Relaxed structures: Pb2CGe

Shear strain was applied to Pb2CGe between [0001] and [1-100]. The strain is the decrease of the right angle between them, in hundredths of a radian. Only the atoms relaxed in the strained cells.

Pb2CGe (R3m), +1.8% shear strain between [0001] and [1-100], relaxed in PBEsol (GPAW):
{"group": "Cm", "cell": {"a": 7.002, "b": 4.042, "c": 7.293, "beta": 107.63}, "sites": [["C", "2a", 0.0023, 0.5, 0.5013], ["Ge", "2a", 0.0003, 0, 0.0112], ["Pb", "2a", 0.1085, 0.5, 0.8291], ["Pb", "2a", 0.1389, 0, 0.4084]]}

Pb2CGe (R3m), +3.6% shear strain between [0001] and [1-100], relaxed in PBEsol (GPAW):
{"group": "Cm", "cell": {"a": 7.003, "b": 4.042, "c": 7.254, "beta": 106.7}, "sites": [["C", "2a", 0.0042, 0.5, 0.5012], ["Ge", "2a", 0.4969, 0.5, 0.0115], ["Pb", "2a", 0.1073, 0.5, 0.829], ["Pb", "2a", 0.1416, 0, 0.4083]]}

Pb2CGe (R3m), +5.4% shear strain between [0001] and [1-100], relaxed in PBEsol (GPAW):
{"group": "Cm", "cell": {"a": 7.004, "b": 4.042, "c": 7.215, "beta": 105.76}, "sites": [["C", "2a", 0.0061, 0.5, 0.5011], ["Ge", "2a", 0.4935, 0.5, 0.012], ["Pb", "2a", 0.1061, 0.5, 0.8289], ["Pb", "2a", 0.1443, 0, 0.408]]}
